Relaxed structures: Sn2PtS5Se

In Sn2PtS5Se, one Pt atom in 4 was replaced by Cr, Fe or Rh. All runs used one cell of 36 atoms, in which the atoms and the lattice relaxed.

Sn2PtS5Se (P3m1), relaxed in rev-vdW-DF2 (VASP):
{"group": "P3m1", "cell": {"a": 3.674, "c": 16.843}, "sites": [["Pt", "1a", 0, 0, 0.3289], ["S", "1b", "1/3", "2/3", 0.2592], ["S", "1b", "1/3", "2/3", 0.9234], ["S", "1c", "2/3", "1/3", 0.1002], ["S", "1c", "2/3", "1/3", 0.3987], ["S", "1c", "2/3", "1/3", 0.7512], ["Se", "1b", "1/3", "2/3", 0.5642], ["Sn", "1a", 0, 0, 0.0117], ["Sn", "1a", 0, 0, 0.6624]]}

Cr substituting for Pt in Sn2PtS5Se (P3m1), 1 in 4, spin-polarized, relaxed in rev-vdW-DF2 (VASP):
{"group": "P3m1", "cell": {"a": 7.349, "c": 16.66}, "sites": [["Cr", "1a", 0, 0, 0.6677], ["Pt", "3d", 0.0003, 0.5002, 0.6689], ["S", "1b", "1/3", "2/3", 0.2507], ["S", "1b", "1/3", "2/3", 0.5999], ["S", "1b", "1/3", "2/3", 0.8985], ["S", "1c", "2/3", "1/3", 0.0765], ["S", "1c", "2/3", "1/3", 0.7385], ["S", "3d", 0.1662, 0.3324, 0.0767], ["S", "3d", 0.1663, 0.3326, 0.7402], ["S", "3d", 0.3323, 0.1661, 0.5985], ["S", "3d", 0.3326, 0.1663, 0.2505], ["S", "3d", 0.3338, 0.1669, 0.8979], ["Se", "1c", "2/3", "1/3", 0.4397], ["Se", "3d", 0.1669, 0.3338, 0.4398], ["Sn", "1a", 0, 0, 0.3405], ["Sn", "1a", 0, 0, 0.987], ["Sn", "3d", 0.0006, 0.5003, 0.9874], ["Sn", "3d", 0.5003, 0.0006, 0.3403]]}

Fe substituting for Pt in Sn2PtS5Se (P3m1), 1 in 4, spin-polarized, relaxed in rev-vdW-DF2 (VASP):
{"group": "P3m1", "cell": {"a": 7.32, "c": 16.759}, "sites": [["Fe", "1a", 0, 0, 0.6707], ["Pt", "3d", 0.5, 0, 0.6707], ["S", "1b", "1/3", "2/3", 0.2497], ["S", "1b", "1/3", "2/3", 0.6013], ["S", "1b", "1/3", "2/3", 0.8976], ["S", "1c", "2/3", "1/3", 0.0761], ["S", "1c", "2/3", "1/3", 0.74], ["S", "3d", 0.161, 0.3221, 0.7388], ["S", "3d", 0.1666, 0.3333, 0.0762], ["S", "3d", 0.3221, 0.161, 0.6023], ["S", "3d", 0.3333, 0.1666, 0.2496], ["S", "3d", 0.3334, 0.1667, 0.898], ["Se", "1c", "2/3", "1/3", 0.4385], ["Se", "3d", 0.1667, 0.3334, 0.4381], ["Sn", "1a", 0, 0, 0.3391], ["Sn", "1a", 0, 0, 0.9871], ["Sn", "3d", 0.0003, 0.5001, 0.9871], ["Sn", "3d", 0.5001, 0.0003, 0.3392]]}

Rh substituting for Pt in Sn2PtS5Se (P3m1), 1 in 4, spin-polarized, relaxed in rev-vdW-DF2 (VASP):
{"group": "P3m1", "cell": {"a": 7.368, "c": 16.447}, "sites": [["Pt", "3d", 0.0002, 0.5001, 0.6684], ["Rh", "1a", 0, 0, 0.6677], ["S", "1b", "1/3", "2/3", 0.2513], ["S", "1b", "1/3", "2/3", 0.5989], ["S", "1b", "1/3", "2/3", 0.8959], ["S", "1c", "2/3", "1/3", 0.0763], ["S", "1c", "2/3", "1/3", 0.7387], ["S", "3d", 0.165, 0.3299, 0.739], ["S", "3d", 0.1665, 0.333, 0.0765], ["S", "3d", 0.3295, 0.1647, 0.5989], ["S", "3d", 0.3332, 0.1666, 0.2511], ["S", "3d", 0.3333, 0.1666, 0.8958], ["Se", "1c", "2/3", "1/3", 0.4427], ["Se", "3d", 0.1665, 0.333, 0.4425], ["Sn", "1a", 0, 0, 0.3418], ["Sn", "1a", 0, 0, 0.986], ["Sn", "3d", 0.0003, 0.5002, 0.986], ["Sn", "3d", 0.5001, 0.0003, 0.342]]}
